Relaxed structures: BiTeO4

In BiTeO4, one Bi atom in 4 (site 3 of 3) was replaced by Ge, Se or Sn. All runs used one cell of 24 atoms, in which the atoms and the lattice relaxed.

BiTeO4 (C2), relaxed in PBEsol:
{"group": "C2", "cell": {"a": 12.783, "b": 5.608, "c": 10.27, "beta": 115.17}, "sites": [["Bi", "2a", 0, 0.0059, 0], ["Bi", "2b", 0, 0.092, 0.5], ["Bi", "4c", 0.2262, 0.5112, 0.098], ["O", "4c", 0.0746, 0.7769, 0.4104], ["O", "4c", 0.0769, 0.332, 0.9031], ["O", "4c", 0.1019, 0.6752, 0.1663], ["O", "4c", 0.1023, 0.7997, 0.8731], ["O", "4c", 0.1039, 0.3095, 0.3672], ["O", "4c", 0.1062, 0.458, 0.6645], ["O", "4c", 0.1824, 0.9545, 0.655], ["O", "4c", 0.1862, 0.1537, 0.1593], ["Te", "4c", 0.0025, 0.559, 0.2514], ["Te", "4c", 0.2282, 0.6402, 0.6287]]}

BiTeO4 (C2), relaxed in HSE06:
{"group": "C2", "cell": {"a": 12.764, "b": 5.651, "c": 10.277, "beta": 114.39}, "sites": [["Bi", "2a", 0, 0.0003, 0], ["Bi", "2b", 0, 0.0673, 0.5], ["Bi", "4c", 0.2211, 0.5102, 0.0947], ["O", "4c", 0.0666, 0.7783, 0.4026], ["O", "4c", 0.0775, 0.3384, 0.905], ["O", "4c", 0.0993, 0.3176, 0.3589], ["O", "4c", 0.0995, 0.6727, 0.1643], ["O", "4c", 0.1035, 0.7942, 0.8771], ["O", "4c", 0.1116, 0.4679, 0.6705], ["O", "4c", 0.1821, 0.9472, 0.6552], ["O", "4c", 0.1833, 0.1568, 0.1591], ["Te", "4c", 0.0009, 0.5599, 0.7509], ["Te", "4c", 0.2323, 0.6419, 0.6365]]}

Ge substituting for Bi (site 3 of 3) in BiTeO4 (C2), 1 in 4, spin-polarized, relaxed in PBEsol:
24
Lattice="-0.1689 -5.7622 -0.0209 -6.0985 2.6874 -0.0019 -1.8487 2.7877 -9.2789" pbc="T T T"
O -4.21 1.967 -8.591
O -3.264 -1.044 -8.411
Ge -5.956 2.181 -8.263
O -7.197 3.438 -7.88
O -6.53 0.528 -7.758
Te -2.898 0.198 -6.929
O -5.523 2.243 -6.24
O -4.607 -0.446 -6.055
O -2.153 -1.142 -5.789
Te -6.292 0.549 -5.714
O -2.552 1.558 -5.478
Bi -4.166 -2.536 -4.722
O -5.375 1.421 -3.839
Te -1.683 0.805 -3.443
O -5.796 -1.226 -3.325
O -2.586 -3.202 -3.222
O -3.333 -0.274 -3.07
Te -5.086 0.232 -2.276
O -0.673 -1.864 -1.525
O -1.447 0.952 -1.515
O -4.391 1.687 -1.246
Bi -2.567 -2.861 -0.886
O -4.73 -1.027 -0.765
Bi -0.161 -0.036 -0.011

Se substituting for Bi (site 3 of 3) in BiTeO4 (C2), 1 in 4, relaxed in PBEsol:
24
Lattice="-0.0615 -5.6952 0.0533 -6.3488 2.7775 -0.0277 -1.9501 2.9108 -9.3483" pbc="T T T"
O -3.488 -0.948 -8.395
Se -6.283 2.53 -8.367
O -3.782 1.681 -8.179
O -7.67 3.552 -7.928
O -6.685 0.939 -7.768
Te -3.106 0.329 -6.999
O -5.79 2.627 -6.161
O -4.811 -0.153 -6.106
O -2.341 -1.053 -5.909
Te -6.411 0.913 -5.611
O -2.704 1.627 -5.635
Bi -4.095 -2.222 -4.717
O -5.517 1.64 -3.878
Te -1.706 0.853 -3.552
O -6.175 -1.079 -3.544
O -2.581 -3.128 -3.215
O -3.438 -0.208 -3.181
Te -5.258 0.36 -2.345
O -1.513 0.932 -1.564
O -0.632 -1.803 -1.505
O -4.519 1.771 -1.171
Bi -2.53 -2.837 -0.865
O -4.912 -0.998 -0.613
Bi -0.138 -0.063 -0.052

Se substituting for Bi (site 3 of 3) in BiTeO4 (C2), 1 in 4, relaxed in HSE06:
24
Lattice="-0.0239 -5.7421 0.0707 -6.4425 2.8424 -0.1177 -2.1118 2.9765 -9.4988" pbc="T T T"
O -3.664 -0.88 -8.557
Se -6.57 2.616 -8.605
O -3.921 1.682 -8.401
O -7.923 3.613 -8.12
O -6.896 1.1 -7.875
Te -3.292 0.376 -7.163
O -5.003 -0.04 -6.295
O -5.852 2.728 -6.224
O -2.571 -0.978 -6.084
O -2.915 1.716 -5.873
Te -6.492 1.048 -5.767
Bi -4.056 -2.32 -4.887
O -5.577 1.611 -3.989
O -6.354 -1.051 -3.613
Te -1.693 0.922 -3.519
O -2.579 -3.158 -3.285
O -3.516 -0.087 -3.175
Te -5.306 0.413 -2.479
O -1.521 0.947 -1.584
O -0.639 -1.833 -1.482
O -4.655 1.815 -1.312
Bi -2.495 -2.869 -0.85
O -4.979 -0.959 -0.619
Bi -0.155 -0.143 -0.083

Sn substituting for Bi (site 3 of 3) in BiTeO4 (C2), 1 in 4, spin-polarized, relaxed in PBEsol:
24
Lattice="-0.1326 -5.6053 -0.1417 -6.2417 2.6506 0.1592 -1.7597 2.5198 -9.4269" pbc="T T T"
Bi -8.001 -0.46 -9.376
O -3.307 -1.174 -8.529
O -3.939 1.437 -8.453
Sn -5.869 2.31 -8.441
O -7.641 3.33 -7.868
O -6.702 0.537 -7.777
Te -3.044 0.155 -7.139
O -4.702 -0.411 -6.273
O -5.651 2.303 -6.326
O -2.172 -1.132 -5.966
Te -6.445 0.589 -5.822
O -2.732 1.522 -5.848
Bi -4.128 -2.533 -4.927
O -5.416 1.36 -3.979
O -2.679 -3.324 -3.399
Te -1.662 0.595 -3.383
O -5.897 -1.303 -3.345
O -3.265 -0.534 -3.221
Te -5.097 0.112 -2.38
O -0.427 -1.814 -1.636
O -1.541 0.774 -1.479
Bi -2.464 -2.804 -0.958
O -4.708 -1.177 -0.796
O -4.058 1.46 -0.162

Sn substituting for Bi (site 3 of 3) in BiTeO4 (C2), 1 in 4, spin-polarized, relaxed in HSE06:
24
Lattice="-0.1772 -5.6347 -0.2204 -6.2366 2.6169 0.1606 -1.8002 2.3906 -9.5408" pbc="T T T"
Bi -7.971 -0.644 -9.543
O -3.367 -1.269 -8.687
O -4.066 1.254 -8.602
Sn -5.94 2.168 -8.573
O -7.739 3.17 -8.03
O -6.811 0.404 -7.906
Te -3.141 0.039 -7.298
O -5.734 2.155 -6.464
O -4.786 -0.496 -6.439
O -2.247 -1.198 -6.147
O -2.853 1.461 -6.098
Te -6.513 0.47 -5.993
Bi -4.189 -2.799 -5.111
O -5.363 1.18 -4.103
O -2.718 -3.481 -3.606
O -5.897 -1.419 -3.312
Te -1.661 0.5 -3.291
O -3.248 -0.591 -3.183
Te -5.113 0.023 -2.468
O -0.391 -1.804 -1.723
O -1.571 0.779 -1.438
Bi -2.462 -2.843 -0.963
O -4.717 -1.137 -0.802
O -4.011 1.522 -0.02
